Relaxed structures: MnIn12

Hydrostatic pressure was applied to MnIn12. The atoms and the lattice relaxed at each pressure.

MnIn12 (Im-3), at 1 GPa, spin-polarized, relaxed in r2SCAN (VASP):
{"group": "Im-3", "cell": {"a": 8.609}, "sites": [["In", "24g", 0, 0.3098, 0.184], ["Mn", "2a", 0, 0, 0]]}

MnIn12 (Im-3), at 1 GPa, spin-polarized, relaxed in PBEsol (VASP):
{"group": "Im-3", "cell": {"a": 8.489}, "sites": [["In", "24g", 0, 0.3101, 0.1817], ["Mn", "2a", 0, 0, 0]]}

MnIn12 (Im-3), at 2 GPa, spin-polarized, relaxed in r2SCAN (VASP):
{"group": "Im-3", "cell": {"a": 8.551}, "sites": [["In", "24g", 0, 0.3102, 0.1836], ["Mn", "2a", 0, 0, 0]]}

MnIn12 (Im-3), at 2 GPa, spin-polarized, relaxed in PBEsol (VASP):
{"group": "Im-3", "cell": {"a": 8.435}, "sites": [["In", "24g", 0, 0.3101, 0.1817], ["Mn", "2a", 0, 0, 0]]}

MnIn12 (Im-3), at 3 GPa, spin-polarized, relaxed in r2SCAN (VASP):
{"group": "Im-3", "cell": {"a": 8.499}, "sites": [["In", "24g", 0, 0.3105, 0.1834], ["Mn", "2a", 0, 0, 0]]}

MnIn12 (Im-3), at 3 GPa, spin-polarized, relaxed in PBEsol (VASP):
{"group": "Im-3", "cell": {"a": 8.383}, "sites": [["In", "24g", 0, 0.3102, 0.1816], ["Mn", "2a", 0, 0, 0]]}
